Relaxed structures: In4Al4P7As

In In4Al4P7As, one In atom in 8 (site 3 of 4) was replaced by Ga or Ge. All runs used one cell of 32 atoms, in which the atoms and the lattice relaxed.

In4Al4P7As (Pm), relaxed in r2SCAN:
{"group": "Pm", "cell": {"a": 6.996, "b": 4.033, "c": 13.418, "beta": 100.02}, "sites": [["Al", "1a", 0.2486, 0, 0.2521], ["Al", "1a", 0.7457, 0, 0.7491], ["Al", "1a", 0.9961, 0, 0.4903], ["Al", "1b", 0.753, 0.5, 0.2538], ["As", "1a", 0.0418, 0, 0.6755], ["In", "1a", 0.5057, 0, 0.0074], ["In", "1b", 0.2528, 0.5, 0.7485], ["In", "1b", 0.5026, 0.5, 0.498], ["In", "1b", 0.9976, 0.5, 0.003], ["P", "1a", 0.2975, 0, 0.4317], ["P", "1a", 0.5677, 0, 0.2015], ["P", "1a", 0.8087, 0, 0.9286], ["P", "1b", 0.0643, 0.5, 0.1969], ["P", "1b", 0.3134, 0.5, 0.9397], ["P", "1b", 0.5792, 0.5, 0.6913], ["P", "1b", 0.8254, 0.5, 0.4325]]}

Ga substituting for In (site 3 of 4) in In4Al4P7As (Pm), 1 in 8, relaxed in r2SCAN:
32
Lattice="0 8.0356 0 -6.9602 -4.0178 0.0024 4.6356 0 13.1448" pbc="T T T"
In -0.024 0 0.044
In -0.001 4.018 0.004
In -3.472 -1.986 0.067
In -3.472 1.986 0.067
P -3.478 -2.002 2.634
P -0.008 0 2.593
P -3.478 2.002 2.634
P -0.001 4.018 2.568
Al -2.309 0 3.339
Al 1.146 2.011 3.311
Al -2.306 4.018 3.338
Al 1.146 6.025 3.311
P -2.218 0 5.694
P 1.065 2.011 5.676
P -2.222 4.018 5.72
P 1.065 6.025 5.676
Al -1.16 1.998 6.48
Al -1.16 6.037 6.48
In -4.62 0 6.552
In -4.638 4.018 6.574
As -1.223 -1.924 8.939
As -1.223 1.924 8.939
P 2.318 0 9.129
P 2.424 4.018 9.09
Ga 0.023 0 9.828
Al 3.445 2.008 9.849
In 0.015 4.018 9.841
Al 3.445 6.028 9.849
P -0.004 0 12.2
P 3.469 2.006 12.208
P 3.469 6.029 12.208
P -0.003 4.018 12.359

Ga substituting for In (site 3 of 4) in In4Al4P7As (Pm), 1 in 8, relaxed in PBEsol:
32
Lattice="0 8.0158 0 -6.9391 -4.0079 0.0043 4.6179 0 13.0979" pbc="T T T"
In -0.024 0 0.045
In -0.002 4.008 0.006
In -3.463 -1.981 0.07
In -3.463 1.981 0.07
P -3.468 -1.998 2.623
P -0.008 0 2.583
P -3.468 1.998 2.623
P -0.001 4.008 2.557
Al -2.303 0 3.322
Al 1.143 2.006 3.294
Al -2.3 4.008 3.322
Al 1.143 6.01 3.294
P -2.214 0 5.674
P 1.066 2.007 5.657
P -2.22 4.008 5.702
P 1.066 6.009 5.657
In -4.605 0 6.53
Al -1.158 1.994 6.455
Al -1.158 6.022 6.455
In -4.625 4.008 6.551
As -1.221 -1.917 8.912
As -1.221 1.917 8.912
P 2.306 0 9.095
P 2.412 4.008 9.057
Ga 0.022 0 9.799
Al 3.429 2.001 9.815
In 0.012 4.008 9.806
Al 3.429 6.015 9.815
P -0.007 0 12.163
P 3.454 2.001 12.171
P 3.454 6.015 12.171
P -0.006 4.008 12.315

Ge substituting for In (site 3 of 4) in In4Al4P7As (Pm), 1 in 8, relaxed in r2SCAN:
32
Lattice="0 8.0316 0 -6.9971 -4.0158 -0.0047 4.6736 0 13.1605" pbc="T T T"
In 0.001 4.016 0.01
In -3.491 -1.986 0.068
In -0.028 0 0.053
In -3.491 1.986 0.068
P -3.497 -2.001 2.637
P -0.009 0 2.603
P -3.497 2.001 2.637
P 0.004 4.016 2.575
Al -2.319 0 3.341
Al 1.154 2.01 3.319
Al -2.312 4.016 3.326
Al 1.154 6.022 3.319
P -2.232 0 5.699
P 1.073 2.007 5.69
P -2.229 4.016 5.702
P 1.073 6.024 5.69
Al -1.168 2.002 6.468
Al -1.168 6.03 6.468
In -4.64 0 6.555
In -4.64 4.016 6.567
As -1.258 -1.962 8.934
As -1.258 1.962 8.934
P 2.427 0 9.13
P 2.448 4.016 9.106
Ge 0.056 0 9.795
Al 3.475 2.012 9.873
In 0.039 4.016 9.864
Al 3.475 6.02 9.873
P 0.006 0 12.206
P 3.497 2.006 12.231
P 3.497 6.026 12.231
P 0.001 4.016 12.378

Ge substituting for In (site 3 of 4) in In4Al4P7As (Pm), 1 in 8, relaxed in PBEsol:
32
Lattice="0 8.0098 0 -6.9733 -4.0049 -0.0032 4.6549 0 13.1135" pbc="T T T"
In 0.002 4.005 0.01
In -3.481 -1.982 0.072
In -0.028 0 0.055
In -3.481 1.982 0.072
P -3.485 -1.996 2.626
P -0.008 0 2.593
P -3.485 1.996 2.626
P 0.005 4.005 2.563
Al -2.311 0 3.323
Al 1.152 2.004 3.302
Al -2.303 4.005 3.31
Al 1.152 6.005 3.302
P -2.227 0 5.679
P 1.073 2.002 5.67
P -2.226 4.005 5.684
P 1.073 6.007 5.67
Al -1.165 1.997 6.443
Al -1.165 6.013 6.443
In -4.623 0 6.531
In -4.626 4.005 6.543
As -1.253 -1.954 8.907
As -1.253 1.954 8.907
P 2.405 0 9.097
P 2.435 4.005 9.069
Ge 0.056 0 9.765
Al 3.455 2.006 9.841
In 0.039 4.005 9.83
Al 3.455 6.004 9.841
P 0.006 0 12.166
P 3.48 2 12.195
P 3.48 6.01 12.195
P -0.002 4.005 12.334
